Relaxed structures: BiInO3

Films of BiInO3 with (010) faces were cut to different thicknesses. Each has the bulk's composition, and bare surfaces. The in-plane lattice was held at the bulk's, and all atoms relaxed.

BiInO3 (Pna21), relaxed in HSE06:
{"group": "Pna2_1", "cell": {"a": 5.94, "b": 5.609, "c": 8.51}, "sites": [["Bi", "4a", 0.0649, 0.0069, 0.5061], ["In", "4a", 0.0036, 0.5043, 0.7248], ["O", "4a", 0.047, 0.6104, 0.9638], ["O", "4a", 0.1684, 0.1654, 0.7248], ["O", "4a", 0.2047, 0.1992, 0.1452]]}

BiInO3 (Pna21), relaxed in r2SCAN+D3(BJ):
{"group": "Pna2_1", "cell": {"a": 5.96, "b": 5.604, "c": 8.355}, "sites": [["Bi", "4a", 0.0608, 0.0031, 0.5004], ["In", "4a", 0.0017, 0.5012, 0.7231], ["O", "4a", 0.045, 0.613, 0.965], ["O", "4a", 0.1665, 0.1611, 0.7305], ["O", "4a", 0.2037, 0.1949, 0.1455]]}

The (010) surface of BiInO3 (Pna21), 5.6 Å film, relaxed in HSE06:
20
Lattice="8.5209 0 0 0 5.9362 0 0 0 18.0483" pbc="T T F"
Bi 0.03 3.165 6.66
O 6.454 3.835 6.782
O 0.42 5.205 6.808
O 1.849 2.179 7.781
Bi 4.432 3.119 7.914
In 6.976 5.305 8.143
In 1.685 0.132 8.234
O 3.578 5.158 8.208
O 5.72 1.062 8.581
O 8.301 3.49 8.766
O 8.301 0.522 9.282
O 5.72 4.03 9.468
O 3.578 2.19 9.84
In 1.685 3.1 9.814
In 6.976 2.337 9.905
Bi 4.432 0.151 10.134
O 1.849 5.147 10.267
O 0.42 2.237 11.24
O 6.454 0.867 11.267
Bi 0.03 0.196 11.389

The (010) surface of BiInO3 (Pna21), 5.6 Å film, relaxed in PBEsol:
20
Lattice="8.3301 0 0 0 5.9626 0 0 0 18.0483" pbc="T T F"
Bi 0.053 3.206 6.616
O 6.283 3.823 6.752
O 0.367 5.291 6.777
O 1.873 2.203 7.728
Bi 4.302 3.047 7.887
In 6.806 5.325 8.129
In 1.656 0.156 8.221
O 3.498 5.147 8.176
O 5.581 1.072 8.562
O 8.142 3.523 8.748
O 8.142 0.542 9.3
O 5.581 4.053 9.487
In 1.656 3.137 9.827
O 3.498 2.166 9.873
In 6.806 2.344 9.919
Bi 4.302 0.066 10.161
O 1.873 5.184 10.321
O 6.283 0.842 11.296
O 0.367 2.31 11.271
Bi 0.053 0.225 11.433

The (010) surface of BiInO3 (Pna21), 5.6 Å film, relaxed in r2SCAN:
20
Lattice="8.4364 0 0 0 5.9643 0 0 0 18.0483" pbc="T T F"
Bi 0.041 3.187 6.635
O 6.374 3.841 6.771
O 0.393 5.255 6.793
O 1.854 2.192 7.762
Bi 4.378 3.096 7.894
In 6.904 5.333 8.136
In 1.673 0.14 8.23
O 3.545 5.167 8.187
O 5.661 1.072 8.574
O 8.232 3.522 8.758
O 8.232 0.539 9.29
O 5.661 4.054 9.475
In 1.673 3.122 9.819
O 3.545 2.185 9.861
In 6.904 2.351 9.913
Bi 4.378 0.114 10.155
O 1.854 5.174 10.287
O 6.374 0.859 11.277
O 0.393 2.273 11.255
Bi 0.041 0.205 11.413

The (010) surface of BiInO3 (Pna21), 5.6 Å film, relaxed in r2SCAN+D3(BJ):
20
Lattice="8.3572 0 0 0 5.9598 0 0 0 18.0483" pbc="T T F"
Bi 0.048 3.195 6.621
O 6.308 3.835 6.762
O 0.38 5.268 6.791
O 1.853 2.197 7.748
Bi 4.329 3.072 7.881
In 6.834 5.328 8.132
In 1.661 0.151 8.228
O 3.508 5.146 8.184
O 5.605 1.068 8.573
O 8.161 3.52 8.747
O 8.161 0.54 9.301
O 5.605 4.048 9.476
In 1.661 3.131 9.82
O 3.508 2.166 9.864
In 6.834 2.348 9.916
Bi 4.329 0.092 10.167
O 1.853 5.177 10.3
O 6.308 0.855 11.286
O 0.38 2.288 11.257
Bi 0.048 0.216 11.427

The (010) surface of BiInO3 (Pna21), 8.4 Å film, relaxed in HSE06:
30
Lattice="8.5209 0 0 0 5.9362 0 0 0 20.8639" pbc="T T F"
O 6.434 4.311 6.841
O 1.181 4.546 6.809
O 4.002 5.732 7.347
Bi 4.529 3.589 7.395
Bi 8.499 3.06 7.506
In 1.965 0.12 7.882
In 6.15 0.139 7.892
O 8.151 0.418 8.518
O 1.947 2.138 8.466
O 5.619 1.999 8.552
O 5.259 4.537 9.343
O 8.143 3.427 9.608
O 1.938 5.081 9.809
Bi 4.114 0.31 10.406
In 6.146 2.926 10.433
In 1.886 3.01 10.431
Bi 8.374 5.626 10.458
O 6.199 0.855 11.055
O 3.883 2.509 11.256
O 0.999 1.399 11.521
O 1.359 3.937 12.312
O 3.891 5.518 12.346
O 6.208 3.799 12.398
In 1.89 5.798 12.972
In 6.225 5.816 12.982
Bi 4.239 2.876 13.358
O 8.263 0.205 13.517
Bi 0.269 2.347 13.469
O 2.173 1.625 14.023
O 5.441 1.39 14.055

The (010) surface of BiInO3 (Pna21), 8.4 Å film, relaxed in PBEsol:
30
Lattice="8.3301 0 0 0 5.9626 0 0 0 20.8639" pbc="T T F"
O 1.195 4.534 6.77
O 6.318 4.251 6.858
O 3.911 5.733 7.294
Bi 4.302 3.533 7.437
Bi 8.221 3.091 7.453
In 1.868 0.142 7.862
In 5.999 0.095 7.864
O 8.001 0.447 8.49
O 2.095 2.161 8.465
O 5.465 1.968 8.577
O 5.11 4.532 9.344
O 7.987 3.429 9.591
O 1.969 5.116 9.798
Bi 3.978 0.305 10.365
In 1.836 3.04 10.401
In 6.001 2.922 10.463
Bi 8.143 5.657 10.499
O 6.134 0.846 11.066
O 3.822 2.534 11.273
O 0.945 1.43 11.52
O 1.3 3.995 12.287
O 6.26 3.802 12.399
O 3.836 5.515 12.374
In 6.033 5.82 13.002
In 1.834 5.868 13
Bi 0.137 2.43 13.427
Bi 4.056 2.872 13.411
O 8.076 0.229 13.569
O 2.153 1.712 14.006
O 5.36 1.429 14.094

The (010) surface of BiInO3 (Pna21), 8.4 Å film, relaxed in r2SCAN:
30
Lattice="8.4364 0 0 0 5.9643 0 0 0 20.8639" pbc="T T F"
O 1.178 4.561 6.789
O 6.395 4.299 6.861
O 3.964 5.754 7.328
Bi 4.43 3.575 7.409
Bi 8.358 3.092 7.467
In 1.907 0.14 7.872
In 6.078 0.129 7.879
O 8.088 0.427 8.509
O 2.025 2.155 8.463
O 5.565 2.006 8.555
O 5.194 4.552 9.349
O 8.079 3.431 9.595
O 1.972 5.112 9.805
Bi 4.035 0.298 10.379
In 1.858 3.035 10.408
In 6.076 2.929 10.456
Bi 8.254 5.666 10.485
O 6.191 0.852 11.059
O 3.861 2.534 11.269
O 0.975 1.413 11.515
O 1.346 3.958 12.309
O 6.243 3.809 12.401
O 3.869 5.538 12.355
In 1.86 5.835 12.985
In 6.125 5.824 12.992
Bi 4.14 2.872 13.397
O 8.182 0.21 13.536
Bi 0.212 2.389 13.455
O 2.177 1.665 14.003
O 5.397 1.403 14.075

The (010) surface of BiInO3 (Pna21), 8.4 Å film, relaxed in r2SCAN+D3(BJ):
30
Lattice="8.3572 0 0 0 5.9598 0 0 0 20.8639" pbc="T T F"
O 1.173 4.552 6.788
O 6.343 4.277 6.871
O 3.926 5.743 7.312
Bi 4.349 3.551 7.425
Bi 8.251 3.095 7.45
In 1.879 0.148 7.872
In 6.016 0.119 7.874
O 8.018 0.43 8.512
O 2.074 2.153 8.478
O 5.511 1.999 8.556
O 5.13 4.542 9.35
O 8.009 3.423 9.58
O 1.97 5.109 9.802
Bi 3.988 0.302 10.371
In 1.839 3.036 10.404
In 6.018 2.924 10.46
Bi 8.167 5.658 10.493
O 6.148 0.851 11.062
O 3.831 2.537 11.283
O 0.952 1.418 11.514
O 1.332 3.961 12.308
O 6.252 3.807 12.386
O 3.84 5.53 12.352
In 1.837 5.841 12.99
In 6.057 5.812 12.992
Bi 0.171 2.409 13.439
Bi 4.072 2.865 13.414
O 8.105 0.217 13.552
O 2.165 1.683 13.993
O 5.351 1.408 14.076

The (010) surface of BiInO3 (Pna21), 11.3 Å film, relaxed in HSE06:
40
Lattice="8.5209 0 0 0 5.9362 0 0 0 23.6796" pbc="T T F"
O 1.187 4.417 6.743
O 6.452 4.138 6.906
O 4.038 5.602 7.321
Bi 0.004 2.927 7.46
Bi 4.527 3.482 7.473
In 1.99 5.925 7.818
In 6.19 5.934 7.946
O 1.968 2.008 8.371
O 8.193 0.319 8.493
O 5.543 1.797 8.709
O 5.296 4.48 9.373
O 8.199 3.25 9.623
O 1.938 4.915 9.702
In 1.833 2.87 10.338
In 6.201 2.853 10.416
Bi 0.004 5.545 10.479
Bi 4.134 0.283 10.561
O 3.835 2.551 11.1
O 6.118 0.864 11.358
O 1.24 1.137 11.45
O 1.24 4.105 12.23
O 6.118 3.832 12.322
O 3.835 5.519 12.579
Bi 4.134 3.251 13.119
Bi 0.004 2.577 13.2
In 1.833 5.838 13.342
In 6.201 5.821 13.263
O 1.938 1.947 13.977
O 8.199 0.282 14.057
O 5.296 1.512 14.307
O 5.543 4.765 14.97
O 8.193 3.287 15.186
O 1.968 4.976 15.308
In 6.19 2.966 15.734
In 1.99 2.957 15.862
Bi 4.527 0.514 16.207
Bi 0.004 5.895 16.219
O 4.038 2.634 16.359
O 6.452 1.17 16.773
O 1.187 1.449 16.936

The (010) surface of BiInO3 (Pna21), 11.3 Å film, relaxed in PBEsol:
40
Lattice="8.3301 0 0 0 5.9626 0 0 0 23.6796" pbc="T T F"
O 1.219 4.405 6.724
O 6.333 4.108 6.904
O 3.949 5.624 7.249
Bi 8.275 2.951 7.433
Bi 4.32 3.446 7.469
In 1.905 0.018 7.807
In 6.025 5.94 7.9
O 8.034 0.361 8.448
O 2.06 2.042 8.386
O 5.391 1.8 8.689
O 5.132 4.49 9.365
O 8.02 3.283 9.614
O 1.982 4.976 9.716
In 1.8 2.912 10.332
In 6.019 2.848 10.437
Bi 3.972 0.249 10.491
Bi 8.263 5.592 10.505
O 3.786 2.566 11.126
O 6.108 0.843 11.321
O 1.19 1.171 11.476
O 1.19 4.152 12.203
O 6.108 3.824 12.359
O 3.786 5.548 12.554
Bi 8.263 2.61 13.175
Bi 3.972 3.23 13.188
In 6.019 5.83 13.243
In 1.8 5.893 13.348
O 1.982 1.995 13.963
O 8.02 0.302 14.066
O 5.132 1.509 14.315
O 5.391 4.781 14.991
O 8.034 3.343 15.231
O 2.06 5.024 15.294
In 6.025 2.959 15.78
In 1.905 2.999 15.872
Bi 4.32 0.464 16.21
Bi 8.275 5.932 16.246
O 3.949 2.643 16.431
O 6.333 1.126 16.775
O 1.219 1.424 16.955

The (010) surface of BiInO3 (Pna21), 11.3 Å film, relaxed in r2SCAN:
40
Lattice="8.4364 0 0 0 5.9643 0 0 0 23.6796" pbc="T T F"
O 1.19 4.428 6.731
O 6.409 4.15 6.912
O 3.998 5.635 7.299
Bi 8.396 2.954 7.437
Bi 4.436 3.476 7.458
In 1.938 0.007 7.813
In 6.111 0 7.93
O 2.017 2.029 8.374
O 8.129 0.321 8.485
O 5.498 1.833 8.672
O 5.224 4.505 9.378
O 8.118 3.264 9.622
O 1.963 4.945 9.705
In 1.818 2.89 10.327
In 6.107 2.856 10.433
Bi 4.044 0.25 10.53
Bi 8.408 5.572 10.499
O 3.823 2.573 11.107
O 6.11 0.853 11.328
O 1.244 1.137 11.454
O 1.244 4.119 12.225
O 6.11 3.835 12.351
O 3.823 5.556 12.573
Bi 4.044 3.232 13.15
Bi 8.408 2.59 13.18
In 6.107 5.838 13.247
In 1.818 5.872 13.353
O 1.963 1.963 13.975
O 8.118 0.282 14.058
O 5.224 1.522 14.302
O 5.498 4.815 15.008
O 8.129 3.304 15.195
O 2.017 5.011 15.305
In 6.111 2.982 15.749
In 1.938 2.99 15.866
Bi 4.436 0.494 16.222
Bi 8.396 5.936 16.242
O 3.998 2.653 16.38
O 6.409 1.167 16.768
O 1.19 1.446 16.949

The (010) surface of BiInO3 (Pna21), 11.3 Å film, relaxed in r2SCAN+D3(BJ):
40
Lattice="8.3572 0 0 0 5.9598 0 0 0 23.6796" pbc="T T F"
O 1.183 4.422 6.742
O 6.358 4.141 6.924
O 3.96 5.631 7.29
Bi 8.297 2.954 7.436
Bi 4.369 3.462 7.462
In 1.91 0.015 7.821
In 6.045 5.959 7.933
O 2.037 2.032 8.387
O 8.056 0.327 8.499
O 5.449 1.84 8.665
O 5.161 4.5 9.383
O 8.043 3.263 9.619
O 1.965 4.945 9.713
In 1.802 2.891 10.326
In 6.04 2.851 10.441
Bi 3.984 0.24 10.519
Bi 8.312 5.569 10.516
O 3.795 2.574 11.119
O 6.085 0.851 11.322
O 1.238 1.132 11.452
O 1.238 4.112 12.227
O 6.085 3.831 12.358
O 3.795 5.554 12.56
Bi 8.312 2.589 13.164
Bi 3.984 3.22 13.16
In 6.04 5.831 13.239
In 1.802 5.871 13.354
O 1.965 1.965 13.967
O 8.043 0.283 14.061
O 5.161 1.52 14.297
O 5.449 4.82 15.014
O 8.056 3.307 15.181
O 2.037 5.012 15.293
In 6.045 2.979 15.747
In 1.91 2.995 15.858
Bi 4.369 0.482 16.217
Bi 8.297 5.934 16.244
O 3.96 2.651 16.389
O 6.358 1.161 16.756
O 1.183 1.442 16.938
